Relaxed structures: YAg5Al7

In YAg5Al7, one Al atom in 14 (next to 6 Ag, 7 Al and 1 Y) was replaced by Ga, Ge or Cd. All runs used one cell of 26 atoms, in which the atoms and the lattice relaxed.

YAg5Al7 (C2), relaxed in HSE06:
{"group": "C2", "cell": {"a": 10.746, "b": 9.021, "c": 5.515, "beta": 120.75}, "sites": [["Ag", "2b", 0, 0.7827, 0.5], ["Ag", "4c", 0.2399, 0.2425, 0.489], ["Ag", "4c", 0.2422, 0.244, 0.9888], ["Al", "2a", 0, 0.3535, 0], ["Al", "2a", 0, 0.6474, 0], ["Al", "2b", 0, 0.2206, 0.5], ["Al", "4c", 0.1473, 0.5017, 0.6479], ["Al", "4c", 0.2111, 0.9916, 0.7112], ["Y", "2a", 0, 0.9994, 0]]}

Ga substituting for Al (next to 6 Ag, 7 Al and 1 Y) in YAg5Al7 (C2), 1 in 14, relaxed in r2SCAN:
26
Lattice="2.7441 -4.6067 -4.4839 2.7441 -4.6067 4.4839 -8.2495 -4.617 -4.4839" pbc="T T T"
Ag -4.129 -7.021 -6.774
Al 0 -6.554 -4.559
Al -5.51 -6.545 -4.554
Al -2.732 -10.585 -4.472
Al -2.727 -7.867 -4.469
Al -0.009 -9.218 -3.162
Al -5.503 -4.616 -2.505
Al -0.003 -4.607 -2.505
Ag -6.876 -6.825 -2.293
Ag -4.121 -6.82 -2.312
Ag -1.363 -6.833 -2.296
Ag 1.368 -6.809 -2.29
Ag -4.142 -2.39 -2.296
Ag -1.384 -2.404 -2.312
Ag 1.371 -2.399 -2.293
Ag -2.73 -9.222 -1.963
Ag 2.713 -9.215 -1.963
Al -2.753 -4.612 -1.308
Al 2.744 -4.607 -1.281
Al -2.761 -7.276 -0.075
Al 2.748 -7.285 -0.07
Y -0.009 -9.218 -0.007
Al -0.035 -5.963 0.015
Al -0.029 -3.245 0.012
Ga 2.744 -4.607 1.315
Y 2.744 -4.607 4.437

Ga substituting for Al (next to 6 Ag, 7 Al and 1 Y) in YAg5Al7 (C2), 1 in 14, relaxed in PBEsol:
26
Lattice="2.7327 -4.5981 -4.4477 2.7327 -4.5981 4.4477 -8.218 -4.61 -4.4477" pbc="T T T"
Ag -4.114 -7.01 -6.722
Al -5.486 -6.474 -4.524
Al -0.002 -6.485 -4.528
Al -2.738 -10.58 -4.43
Al -2.733 -7.837 -4.428
Al -0.01 -9.202 -3.116
Al -5.481 -4.608 -2.47
Al -0.004 -4.6 -2.47
Ag -6.849 -6.812 -2.273
Ag -4.109 -6.806 -2.286
Ag -1.36 -6.818 -2.276
Ag 1.362 -6.796 -2.274
Ag -4.125 -2.39 -2.276
Ag -1.376 -2.402 -2.286
Ag 1.364 -2.396 -2.273
Ag -2.722 -9.205 -1.989
Ag 2.702 -9.199 -1.989
Al -2.743 -4.604 -1.294
Al 2.733 -4.598 -1.272
Al -2.75 -7.321 -0.08
Al 2.734 -7.332 -0.076
Y -0.01 -9.202 -0.004
Al -0.019 -5.969 0.02
Al -0.014 -3.226 0.018
Ga 2.733 -4.598 1.319
Y 2.733 -4.598 4.399

Ga substituting for Al (next to 6 Ag, 7 Al and 1 Y) in YAg5Al7 (C2), 1 in 14, relaxed in HSE06:
26
Lattice="2.7565 -4.6368 -4.4901 2.7565 -4.6368 4.4901 -8.2891 -4.6487 -4.4901" pbc="T T T"
Ag -4.152 -7.069 -6.787
Al -5.534 -6.552 -4.564
Al -0.001 -6.566 -4.568
Al -2.758 -10.659 -4.474
Al -2.757 -7.913 -4.471
Al -0.01 -9.28 -3.165
Al -5.53 -4.645 -2.495
Al -0.003 -4.64 -2.495
Ag -6.906 -6.871 -2.294
Ag -4.142 -6.858 -2.312
Ag -1.369 -6.878 -2.298
Ag 1.375 -6.853 -2.297
Ag -4.163 -2.407 -2.298
Ag -1.391 -2.427 -2.312
Ag 1.374 -2.414 -2.294
Ag -2.747 -9.282 -1.988
Ag 2.727 -9.277 -1.988
Al -2.766 -4.643 -1.306
Al 2.756 -4.637 -1.289
Al -2.775 -7.356 -0.078
Al 2.758 -7.37 -0.074
Y -0.01 -9.28 -0.004
Al -0.019 -6.009 0.019
Al -0.018 -3.263 0.017
Ga 2.756 -4.637 1.315
Y 2.756 -4.637 4.448

Ge substituting for Al (next to 6 Ag, 7 Al and 1 Y) in YAg5Al7 (C2), 1 in 14, relaxed in r2SCAN:
26
Lattice="2.753 -4.6494 -4.451 2.753 -4.6494 4.451 -8.2637 -4.6523 -4.451" pbc="T T T"
Ag -4.152 -11.482 -6.722
Ag -4.129 -7.097 -6.694
Al 0.012 -6.568 -4.526
Al -5.53 -6.501 -4.522
Al -2.703 -10.696 -4.436
Al -2.695 -7.93 -4.436
Al -0.002 -9.3 -3.137
Al -0.009 -4.658 -2.463
Al -5.502 -4.644 -2.463
Ag -4.125 -6.864 -2.304
Ag -1.362 -6.89 -2.276
Ag 1.394 -2.47 -2.271
Ag -4.148 -2.411 -2.276
Ag -1.385 -2.438 -2.304
Ag 1.371 -6.854 -2.243
Ag -2.72 -9.304 -2.011
Ag 2.716 -9.297 -2.011
Al -2.755 -4.651 -1.291
Al 2.753 -4.649 -1.23
Al 2.772 -7.451 -0.071
Al -2.77 -7.383 -0.075
Y -0.002 -9.3 -0.007
Al -0.063 -6.021 0.015
Al -0.055 -3.255 0.015
Ge 2.753 -4.649 1.328
Y 2.753 -4.649 4.345

Ge substituting for Al (next to 6 Ag, 7 Al and 1 Y) in YAg5Al7 (C2), 1 in 14, relaxed in PBEsol:
26
Lattice="2.7412 -4.6331 -4.4215 2.7412 -4.6331 4.4215 -8.2286 -4.6362 -4.4215" pbc="T T T"
Ag -4.129 -11.447 -6.676
Ag -4.115 -7.075 -6.661
Al 0.007 -6.5 -4.502
Al -5.499 -6.447 -4.498
Al -2.714 -10.669 -4.401
Al -2.71 -7.885 -4.401
Al -0.003 -9.268 -3.095
Al -5.475 -4.628 -2.439
Al -0.012 -4.641 -2.439
Ag -1.355 -6.866 -2.258
Ag -4.111 -6.841 -2.277
Ag 1.383 -2.455 -2.255
Ag -4.132 -2.403 -2.258
Ag -1.377 -2.428 -2.277
Ag 1.369 -6.828 -2.239
Ag -2.71 -9.272 -2.02
Ag 2.705 -9.264 -2.02
Al -2.744 -4.635 -1.28
Al 2.741 -4.633 -1.238
Al 2.753 -7.455 -0.076
Al -2.753 -7.402 -0.08
Y -0.003 -9.268 -0.003
Al -0.037 -6.018 0.02
Al -0.032 -3.234 0.02
Ge 2.741 -4.633 1.331
Y 2.741 -4.633 4.314

Ge substituting for Al (next to 6 Ag, 7 Al and 1 Y) in YAg5Al7 (C2), 1 in 14, relaxed in HSE06:
26
Lattice="2.7675 -4.6777 -4.4551 2.7675 -4.6777 4.4551 -8.3049 -4.6793 -4.4551" pbc="T T T"
Ag -4.168 -11.551 -6.727
Ag -4.151 -7.143 -6.706
Al 0.01 -6.573 -4.533
Al -5.553 -6.51 -4.529
Al -2.731 -10.764 -4.436
Al -2.73 -7.97 -4.436
Al -0.001 -9.356 -3.138
Al -5.524 -4.671 -2.452
Al -0.014 -4.686 -2.452
Ag -4.149 -6.906 -2.299
Ag -1.367 -6.931 -2.277
Ag 1.382 -6.892 -2.25
Ag -1.389 -2.451 -2.299
Ag 1.398 -2.484 -2.272
Ag -4.17 -2.426 -2.277
Ag -2.736 -9.36 -2.033
Ag 2.734 -9.352 -2.033
Al -2.769 -4.679 -1.289
Al 2.767 -4.678 -1.238
Al -2.78 -7.462 -0.078
Al 2.783 -7.525 -0.074
Y -0.001 -9.356 -0.003
Al -0.04 -6.065 0.019
Al -0.039 -3.271 0.019
Ge 2.767 -4.678 1.331
Y 2.767 -4.678 4.345

Cd substituting for Al (next to 6 Ag, 7 Al and 1 Y) in YAg5Al7 (C2), 1 in 14, relaxed in r2SCAN:
26
Lattice="2.7509 -4.6001 -4.5243 2.7509 -4.6001 4.5243 -8.2618 -4.6056 -4.5243" pbc="T T T"
Al -5.508 -6.577 -4.6
Al -0.004 -6.587 -4.602
Al -2.752 -10.555 -4.513
Al -2.755 -7.851 -4.509
Y 2.751 -4.6 -4.52
Al -0.005 -9.203 -3.192
Al -5.514 -4.597 -2.543
Al 0.003 -4.608 -2.543
Ag -1.367 -11.571 -2.329
Ag -6.895 -6.8 -2.323
Ag -4.127 -6.788 -2.315
Ag -1.372 -6.823 -2.327
Ag 1.358 -6.835 -2.329
Ag -4.139 -2.383 -2.327
Ag -1.384 -2.418 -2.315
Ag 1.384 -2.406 -2.323
Ag -2.731 -9.201 -1.912
Ag 2.722 -9.205 -1.912
Al 2.751 -4.6 -1.392
Al -2.755 -4.603 -1.324
Al -2.756 -7.218 -0.077
Al 2.748 -7.229 -0.075
Y -0.005 -9.203 -0.008
Al -0.005 -5.955 0.016
Al -0.007 -3.251 0.011
Cd 2.751 -4.6 1.326

Cd substituting for Al (next to 6 Ag, 7 Al and 1 Y) in YAg5Al7 (C2), 1 in 14, relaxed in PBEsol:
26
Lattice="2.7406 -4.5827 -4.4896 2.7406 -4.5827 4.4896 -8.2328 -4.5893 -4.4896" pbc="T T T"
Ag -4.13 -11.356 -6.791
Ag -4.103 -6.951 -6.801
Al -5.488 -6.515 -4.567
Al -0.006 -6.512 -4.572
Al -2.752 -10.528 -4.47
Al -2.752 -7.81 -4.467
Al -0.006 -9.169 -3.145
Al -5.493 -4.583 -2.519
Al 0.001 -4.589 -2.518
Ag -4.115 -6.763 -2.292
Ag -1.368 -6.793 -2.31
Ag 1.352 -6.803 -2.312
Ag -4.124 -2.379 -2.31
Ag -1.377 -2.409 -2.292
Ag 1.378 -2.398 -2.301
Ag -2.719 -9.169 -1.934
Ag 2.708 -9.169 -1.934
Al 2.741 -4.583 -1.381
Al -2.746 -4.586 -1.31
Al -2.745 -7.243 -0.083
Al 2.736 -7.24 -0.077
Y -0.006 -9.169 -0.005
Al 0.001 -5.945 0.023
Al 0 -3.227 0.02
Y 0 0 -0.001
Cd 2.741 -4.583 1.321

Cd substituting for Al (next to 6 Ag, 7 Al and 1 Y) in YAg5Al7 (C2), 1 in 14, relaxed in HSE06:
26
Lattice="2.7669 -4.6164 -4.5394 2.7669 -4.6164 4.5394 -8.3105 -4.6222 -4.5394" pbc="T T T"
Al -5.539 -6.597 -4.618
Al -0.006 -6.604 -4.62
Al -2.777 -10.593 -4.523
Al -2.783 -7.875 -4.52
Y 2.767 -4.616 -4.532
Al -0.005 -9.236 -3.199
Al -5.546 -4.613 -2.551
Al 0.003 -4.626 -2.551
Ag -1.373 -11.61 -2.341
Ag 1.363 -6.861 -2.341
Ag -6.936 -6.821 -2.332
Ag -4.155 -6.809 -2.318
Ag -1.382 -6.845 -2.339
Ag -4.162 -2.394 -2.339
Ag -1.389 -2.43 -2.318
Ag 1.393 -2.417 -2.332
Ag -2.749 -9.234 -1.918
Ag 2.739 -9.238 -1.918
Al 2.767 -4.616 -1.405
Al -2.772 -4.619 -1.329
Al -2.771 -7.251 -0.081
Al 2.762 -7.258 -0.078
Y -0.005 -9.236 -0.006
Al 0.006 -5.98 0.019
Al 0 -3.262 0.017
Cd 2.767 -4.616 1.33
